Relaxed structures: NiTa2O6

Films of NiTa2O6 with (001) faces were cut to different thicknesses. Each has the bulk's composition, and bare surfaces. The in-plane lattice was held at the bulk's, and all atoms relaxed.

The (001) surface of NiTa2O6 (P42/mnm), 4.5 Å film, spin-polarized, relaxed in HSE06:
9
Lattice="4.73 0 0 0 4.73 0 0 0 16.0944" pbc="T T F"
O 1.192 1.192 5.974
O 3.538 3.538 5.974
Ta 0 0 6.603
O 3.785 0.945 8.047
Ni 2.365 2.365 8.047
O 0.945 3.785 8.047
Ta 0 0 9.491
O 1.192 1.192 10.12
O 3.538 3.538 10.12

The (001) surface of NiTa2O6 (P42/mnm), 4.5 Å film, spin-polarized, relaxed in PBEsol:
9
Lattice="4.7265 0 0 0 4.7265 0 0 0 16.0944" pbc="T T F"
O 1.139 1.139 5.824
O 3.587 3.587 5.824
Ta 0 0 6.607
O 3.754 0.972 8.047
Ni 2.363 2.363 8.047
O 0.972 3.754 8.047
Ta 0 0 9.488
O 1.139 1.139 10.271
O 3.587 3.587 10.271

The (001) surface of NiTa2O6 (P42/mnm), 4.5 Å film, spin-polarized, relaxed in r2SCAN:
9
Lattice="4.7276 0 0 0 4.7276 0 0 0 16.0944" pbc="T T F"
O 1.187 1.187 5.944
O 3.541 3.541 5.944
Ta 0 0 6.606
O 3.775 0.953 8.047
Ni 2.364 2.364 8.047
O 0.953 3.775 8.047
Ta 0 0 9.488
O 1.187 1.187 10.15
O 3.541 3.541 10.15

The (001) surface of NiTa2O6 (P42/mnm), 9.0 Å film, spin-polarized, relaxed in HSE06:
18
Lattice="4.73 0 0 0 4.73 0 0 0 20.5935" pbc="T T F"
O 1.234 1.234 6.1
O 3.496 3.496 6.1
Ta 0 0 6.723
Ni 2.365 2.365 7.24
O 3.799 0.931 8.044
O 0.931 3.799 8.044
O 1.383 1.383 9.603
O 3.347 3.347 9.603
Ta 0 0 9.734
Ta 2.365 2.365 10.86
O 3.748 0.982 10.991
O 0.982 3.748 10.991
O 1.434 1.434 12.55
O 3.296 3.296 12.55
Ni 0 0 13.353
Ta 2.365 2.365 13.87
O 3.599 1.131 14.494
O 1.131 3.599 14.494

The (001) surface of NiTa2O6 (P42/mnm), 9.0 Å film, spin-polarized, relaxed in PBEsol:
18
Lattice="4.7265 0 0 0 4.7265 0 0 0 20.5935" pbc="T T F"
O 1.243 1.243 6.119
O 3.483 3.483 6.119
Ta 0 0 6.755
Ni 2.363 2.363 7.153
O 3.78 0.946 8.049
O 0.946 3.78 8.049
O 1.38 1.38 9.589
O 3.346 3.346 9.589
Ta 0 0 9.751
Ta 2.363 2.363 10.843
O 3.743 0.983 11.004
O 0.983 3.743 11.004
O 1.417 1.417 12.545
O 3.31 3.31 12.545
Ni 0 0 13.44
Ta 2.363 2.363 13.838
O 3.607 1.12 14.475
O 1.12 3.607 14.475

The (001) surface of NiTa2O6 (P42/mnm), 9.0 Å film, spin-polarized, relaxed in r2SCAN:
18
Lattice="4.7276 0 0 0 4.7276 0 0 0 20.5935" pbc="T T F"
O 1.247 1.247 6.146
O 3.48 3.48 6.146
Ta 0 0 6.74
Ni 2.364 2.364 7.331
O 3.791 0.936 8.065
O 0.936 3.791 8.065
O 1.387 1.387 9.581
O 3.34 3.34 9.581
Ta 0 0 9.737
Ta 2.364 2.364 10.857
O 3.751 0.977 11.013
O 0.977 3.751 11.013
O 1.428 1.428 12.528
O 3.3 3.3 12.528
Ni 0 0 13.263
Ta 2.364 2.364 13.853
O 3.611 1.116 14.448
O 1.116 3.611 14.448

The (001) surface of NiTa2O6 (P42/mnm), 13.5 Å film, spin-polarized, relaxed in HSE06:
27
Lattice="4.73 0 0 0 4.73 0 0 0 25.0927" pbc="T T F"
O 1.243 1.243 6.064
O 3.487 3.487 6.064
Ta 0 0 6.652
Ni 2.365 2.365 7.265
O 3.803 0.927 7.984
O 0.927 3.803 7.984
Ta 0 0 9.634
O 1.38 1.38 9.63
O 3.35 3.35 9.63
O 3.771 0.959 10.977
Ta 2.365 2.365 10.979
O 0.959 3.771 10.977
Ni 0 0 12.546
O 1.476 1.476 12.546
O 3.255 3.255 12.546
O 3.771 0.959 14.115
Ta 2.365 2.365 14.114
O 0.959 3.771 14.115
Ta 0 0 15.459
O 1.38 1.38 15.462
O 3.35 3.35 15.462
O 3.803 0.927 17.108
O 0.927 3.803 17.108
Ni 2.365 2.365 17.828
Ta 0 0 18.441
O 1.243 1.243 19.028
O 3.487 3.487 19.028

The (001) surface of NiTa2O6 (P42/mnm), 13.5 Å film, spin-polarized, relaxed in PBEsol:
27
Lattice="4.7265 0 0 0 4.7265 0 0 0 25.0927" pbc="T T F"
O 1.255 1.255 6.126
O 3.471 3.471 6.126
Ta 0 0 6.715
Ni 2.363 2.363 7.241
O 3.785 0.942 8.024
O 0.942 3.785 8.024
O 1.38 1.38 9.641
O 3.347 3.347 9.641
Ta 0 0 9.676
O 3.768 0.958 11.024
Ta 2.363 2.363 10.989
O 0.958 3.768 11.024
Ni 0 0 12.546
O 1.458 1.458 12.546
O 3.268 3.268 12.546
O 3.768 0.958 14.069
Ta 2.363 2.363 14.104
O 0.958 3.768 14.069
Ta 0 0 15.417
O 1.38 1.38 15.452
O 3.347 3.347 15.452
O 3.785 0.942 17.069
O 0.942 3.785 17.069
Ni 2.363 2.363 17.852
Ta 0 0 18.378
O 1.255 1.255 18.967
O 3.471 3.471 18.967

The (001) surface of NiTa2O6 (P42/mnm), 13.5 Å film, spin-polarized, relaxed in r2SCAN:
27
Lattice="4.7276 0 0 0 4.7276 0 0 0 25.0927" pbc="T T F"
O 1.257 1.257 6.122
O 3.471 3.471 6.122
Ta 0 0 6.677
Ni 2.364 2.364 7.369
O 3.796 0.932 8.015
O 0.932 3.796 8.015
Ta 0 0 9.642
O 1.387 1.387 9.613
O 3.341 3.341 9.613
O 3.77 0.958 10.997
Ta 2.364 2.364 10.981
O 0.958 3.77 10.997
Ni 0 0 12.546
O 1.466 1.466 12.546
O 3.262 3.262 12.546
O 3.77 0.958 14.096
Ta 2.364 2.364 14.112
O 0.958 3.77 14.096
Ta 0 0 15.45
O 1.387 1.387 15.479
O 3.341 3.341 15.479
O 3.796 0.932 17.078
O 0.932 3.796 17.078
Ni 2.364 2.364 17.723
Ta 0 0 18.416
O 1.257 1.257 18.971
O 3.471 3.471 18.971

The (001) surface of NiTa2O6 (P42/mnm), 18.0 Å film, spin-polarized, relaxed in HSE06:
36
Lattice="4.73 0 0 0 4.73 0 0 0 29.5919" pbc="T T F"
O 1.242 1.242 6.044
O 3.488 3.488 6.044
Ta 0 0 6.636
Ni 2.365 2.365 7.24
O 3.803 0.927 7.968
O 0.927 3.803 7.968
Ta 0 0 9.621
O 1.382 1.382 9.591
O 3.348 3.348 9.591
Ta 2.365 2.365 10.926
O 3.771 0.959 10.956
O 0.959 3.771 10.956
O 1.473 1.473 12.504
O 3.257 3.257 12.504
Ni 0 0 12.579
Ta 2.365 2.365 14.025
O 3.768 0.962 14.124
O 0.962 3.768 14.124
O 1.403 1.403 15.468
O 3.327 3.327 15.468
Ta 0 0 15.567
Ni 2.365 2.365 17.013
O 3.838 0.892 17.088
O 0.892 3.838 17.088
O 1.406 1.406 18.635
O 3.324 3.324 18.635
Ta 0 0 18.666
O 3.747 0.983 20.001
Ta 2.365 2.365 19.971
O 0.983 3.747 20.001
O 1.438 1.438 21.624
O 3.292 3.292 21.624
Ni 0 0 22.352
Ta 2.365 2.365 22.956
O 3.607 1.123 23.547
O 1.123 3.607 23.547

The (001) surface of NiTa2O6 (P42/mnm), 18.0 Å film, spin-polarized, relaxed in PBEsol:
36
Lattice="4.7265 0 0 0 4.7265 0 0 0 29.5919" pbc="T T F"
O 1.254 1.254 6.13
O 3.472 3.472 6.13
Ta 0 0 6.724
Ni 2.363 2.363 7.239
O 3.784 0.942 8.032
O 0.942 3.784 8.032
O 1.38 1.38 9.628
O 3.346 3.346 9.628
Ta 0 0 9.689
O 3.767 0.96 11.028
Ta 2.363 2.363 10.963
O 0.96 3.767 11.028
O 1.455 1.455 12.532
O 3.271 3.271 12.532
Ni 0 0 12.592
Ta 2.363 2.363 14.039
O 3.769 0.957 14.103
O 0.957 3.769 14.103
O 1.406 1.406 15.488
O 3.321 3.321 15.488
Ta 0 0 15.553
Ni 2.363 2.363 17
O 3.818 0.908 17.06
O 0.908 3.818 17.06
Ta 0 0 18.629
O 1.404 1.404 18.564
O 3.323 3.323 18.564
Ta 2.363 2.363 19.903
O 3.744 0.983 19.964
O 0.983 3.744 19.964
O 1.421 1.421 21.56
O 3.305 3.305 21.56
Ni 0 0 22.353
Ta 2.363 2.363 22.868
O 3.617 1.109 23.462
O 1.109 3.617 23.462

The (001) surface of NiTa2O6 (P42/mnm), 18.0 Å film, spin-polarized, relaxed in r2SCAN:
36
Lattice="4.7276 0 0 0 4.7276 0 0 0 29.5919" pbc="T T F"
O 1.256 1.256 6.105
O 3.472 3.472 6.105
Ta 0 0 6.665
Ni 2.364 2.364 7.346
O 3.796 0.932 8.002
O 0.932 3.796 8.002
Ta 0 0 9.633
O 1.388 1.388 9.579
O 3.34 3.34 9.579
Ta 2.364 2.364 10.933
O 3.77 0.958 10.981
O 0.958 3.77 10.981
O 1.463 1.463 12.507
O 3.265 3.265 12.507
Ni 0 0 12.581
Ta 2.364 2.364 14.026
O 3.768 0.959 14.114
O 0.959 3.768 14.114
O 1.404 1.404 15.478
O 3.323 3.323 15.478
Ta 0 0 15.565
Ni 2.364 2.364 17.011
O 3.827 0.901 17.085
O 0.901 3.827 17.085
O 1.406 1.406 18.611
O 3.322 3.322 18.611
Ta 0 0 18.659
O 3.752 0.976 20.013
Ta 2.364 2.364 19.958
O 0.976 3.752 20.013
O 1.432 1.432 21.59
O 3.296 3.296 21.59
Ni 0 0 22.246
Ta 2.364 2.364 22.927
O 3.619 1.108 23.487
O 1.108 3.619 23.487
